Relaxed structures: YAg2In

In YAg2In, every Y atom was replaced by Li, Mg or Ca. Each began in the structure of YAg2In, and the atoms and the lattice relaxed within its symmetry.

YAg2In (Fm-3m), relaxed in r2SCAN+SOC (our DFT code):
{"group": "Fm-3m", "cell": {"a": 6.95}, "sites": [["Ag", "8c", 0.25, 0.25, 0.25], ["In", "4b", 0, 0, 0.5], ["Y", "4a", 0, 0, 0]]}

YAg2In (Fm-3m), relaxed in TM (VASP):
{"group": "Fm-3m", "cell": {"a": 6.896}, "sites": [["Ag", "8c", 0.25, 0.25, 0.25], ["In", "4b", 0, 0, 0.5], ["Y", "4a", 0, 0, 0]]}

YAg2In (Fm-3m), relaxed in HSE06 (our DFT code):
{"group": "Fm-3m", "cell": {"a": 6.978}, "sites": [["Ag", "8c", 0.25, 0.25, 0.25], ["In", "4b", 0, 0, 0.5], ["Y", "4a", 0, 0, 0]]}

YAg2In (Fm-3m), relaxed in HISS (our DFT code):
{"group": "Fm-3m", "cell": {"a": 6.971}, "sites": [["Ag", "8c", 0.25, 0.25, 0.25], ["In", "4b", 0, 0, 0.5], ["Y", "4a", 0, 0, 0]]}

YAg2In (Fm-3m), relaxed in AM05 (SIESTA):
{"group": "Fm-3m", "cell": {"a": 6.887}, "sites": [["Ag", "8c", 0.25, 0.25, 0.25], ["In", "4b", 0, 0, 0.5], ["Y", "4a", 0, 0, 0]]}

LiAg2In (Fm-3m), relaxed in LDA (VASP):
{"group": "Fm-3m", "cell": {"a": 6.419}, "sites": [["Ag", "8c", 0.25, 0.25, 0.25], ["In", "4b", 0, 0, 0.5], ["Li", "4a", 0, 0, 0]]}

LiAg2In (Fm-3m), relaxed in r2SCAN+SOC (our DFT code):
{"group": "Fm-3m", "cell": {"a": 6.57}, "sites": [["Ag", "8c", 0.25, 0.25, 0.25], ["In", "4b", 0, 0, 0.5], ["Li", "4a", 0, 0, 0]]}

LiAg2In (Fm-3m), relaxed in TM (VASP):
{"group": "Fm-3m", "cell": {"a": 6.505}, "sites": [["Ag", "8c", 0.25, 0.25, 0.25], ["In", "4b", 0, 0, 0.5], ["Li", "4a", 0, 0, 0]]}

LiAg2In (Fm-3m), relaxed in HSE06 (our DFT code):
{"group": "Fm-3m", "cell": {"a": 6.607}, "sites": [["Ag", "8c", 0.25, 0.25, 0.25], ["In", "4b", 0, 0, 0.5], ["Li", "4a", 0, 0, 0]]}

LiAg2In (Fm-3m), relaxed in HISS (our DFT code):
{"group": "Fm-3m", "cell": {"a": 6.602}, "sites": [["Ag", "8c", 0.25, 0.25, 0.25], ["In", "4b", 0, 0, 0.5], ["Li", "4a", 0, 0, 0]]}

LiAg2In (Fm-3m), relaxed in AM05 (SIESTA):
{"group": "Fm-3m", "cell": {"a": 6.533}, "sites": [["Ag", "8c", 0.25, 0.25, 0.25], ["In", "4b", 0, 0, 0.5], ["Li", "4a", 0, 0, 0]]}

MgAg2In (Fm-3m), relaxed in r2SCAN+SOC (our DFT code):
{"group": "Fm-3m", "cell": {"a": 6.687}, "sites": [["Ag", "8c", 0.25, 0.25, 0.25], ["In", "4b", 0, 0, 0.5], ["Mg", "4a", 0, 0, 0]]}

MgAg2In (Fm-3m), relaxed in TM (VASP):
{"group": "Fm-3m", "cell": {"a": 6.635}, "sites": [["Ag", "8c", 0.25, 0.25, 0.25], ["In", "4b", 0, 0, 0.5], ["Mg", "4a", 0, 0, 0]]}

MgAg2In (Fm-3m), relaxed in HSE06 (our DFT code):
{"group": "Fm-3m", "cell": {"a": 6.727}, "sites": [["Ag", "8c", 0.25, 0.25, 0.25], ["In", "4b", 0, 0, 0.5], ["Mg", "4a", 0, 0, 0]]}

MgAg2In (Fm-3m), relaxed in HISS (our DFT code):
{"group": "Fm-3m", "cell": {"a": 6.716}, "sites": [["Ag", "8c", 0.25, 0.25, 0.25], ["In", "4b", 0, 0, 0.5], ["Mg", "4a", 0, 0, 0]]}

MgAg2In (Fm-3m), relaxed in AM05 (SIESTA):
{"group": "Fm-3m", "cell": {"a": 6.667}, "sites": [["Ag", "8c", 0.25, 0.25, 0.25], ["In", "4b", 0, 0, 0.5], ["Mg", "4a", 0, 0, 0]]}

CaAg2In (Fm-3m), relaxed in LDA (VASP):
{"group": "Fm-3m", "cell": {"a": 6.827}, "sites": [["Ag", "8c", 0.25, 0.25, 0.25], ["Ca", "4a", 0, 0, 0], ["In", "4b", 0, 0, 0.5]]}

CaAg2In (Fm-3m), relaxed in r2SCAN+SOC (our DFT code):
{"group": "Fm-3m", "cell": {"a": 6.999}, "sites": [["Ag", "8c", 0.25, 0.25, 0.25], ["Ca", "4a", 0, 0, 0], ["In", "4b", 0, 0, 0.5]]}

CaAg2In (Fm-3m), relaxed in TM (VASP):
{"group": "Fm-3m", "cell": {"a": 6.937}, "sites": [["Ag", "8c", 0.25, 0.25, 0.25], ["Ca", "4a", 0, 0, 0], ["In", "4b", 0, 0, 0.5]]}

CaAg2In (Fm-3m), relaxed in HSE06 (our DFT code):
{"group": "Fm-3m", "cell": {"a": 7.066}, "sites": [["Ag", "8c", 0.25, 0.25, 0.25], ["Ca", "4a", 0, 0, 0], ["In", "4b", 0, 0, 0.5]]}

CaAg2In (Fm-3m), relaxed in HISS (our DFT code):
{"group": "Fm-3m", "cell": {"a": 7.059}, "sites": [["Ag", "8c", 0.25, 0.25, 0.25], ["Ca", "4a", 0, 0, 0], ["In", "4b", 0, 0, 0.5]]}

CaAg2In (Fm-3m), relaxed in AM05 (SIESTA):
{"group": "Fm-3m", "cell": {"a": 6.948}, "sites": [["Ag", "8c", 0.25, 0.25, 0.25], ["Ca", "4a", 0, 0, 0], ["In", "4b", 0, 0, 0.5]]}

CaAg2In (Fm-3m), held on the lattice of YAg2In, relaxed in r2SCAN (our DFT code):
{"group": "Fm-3m", "cell": {"a": 6.953}, "sites": [["Ag", "8c", 0.25, 0.25, 0.25], ["Ca", "4a", 0, 0, 0], ["In", "4b", 0, 0, 0.5]]}

CaAg2In (Fm-3m), held on the lattice of YAg2In, relaxed in PBEsol (our DFT code):
{"group": "Fm-3m", "cell": {"a": 6.88}, "sites": [["Ag", "8c", 0.25, 0.25, 0.25], ["Ca", "4a", 0, 0, 0], ["In", "4b", 0, 0, 0.5]]}

CaAg2In (Fm-3m), held on the lattice of YAg2In, relaxed in LDA (VASP):
{"group": "Fm-3m", "cell": {"a": 6.802}, "sites": [["Ag", "8c", 0.25, 0.25, 0.25], ["Ca", "4a", 0, 0, 0], ["In", "4b", 0, 0, 0.5]]}

CaAg2In (Fm-3m), held on the lattice of YAg2In, relaxed in r2SCAN+SOC (our DFT code):
{"group": "Fm-3m", "cell": {"a": 6.95}, "sites": [["Ag", "8c", 0.25, 0.25, 0.25], ["Ca", "4a", 0, 0, 0], ["In", "4b", 0, 0, 0.5]]}

CaAg2In (Fm-3m), held on the lattice of YAg2In, relaxed in TM (VASP):
{"group": "Fm-3m", "cell": {"a": 6.896}, "sites": [["Ag", "8c", 0.25, 0.25, 0.25], ["Ca", "4a", 0, 0, 0], ["In", "4b", 0, 0, 0.5]]}

CaAg2In (Fm-3m), held on the lattice of YAg2In, relaxed in HSE06 (our DFT code):
{"group": "Fm-3m", "cell": {"a": 6.978}, "sites": [["Ag", "8c", 0.25, 0.25, 0.25], ["Ca", "4a", 0, 0, 0], ["In", "4b", 0, 0, 0.5]]}

CaAg2In (Fm-3m), held on the lattice of YAg2In, relaxed in HISS (our DFT code):
{"group": "Fm-3m", "cell": {"a": 6.971}, "sites": [["Ag", "8c", 0.25, 0.25, 0.25], ["Ca", "4a", 0, 0, 0], ["In", "4b", 0, 0, 0.5]]}

CaAg2In (Fm-3m), held on the lattice of YAg2In, relaxed in AM05 (SIESTA):
{"group": "Fm-3m", "cell": {"a": 6.887}, "sites": [["Ag", "8c", 0.25, 0.25, 0.25], ["Ca", "4a", 0, 0, 0], ["In", "4b", 0, 0, 0.5]]}
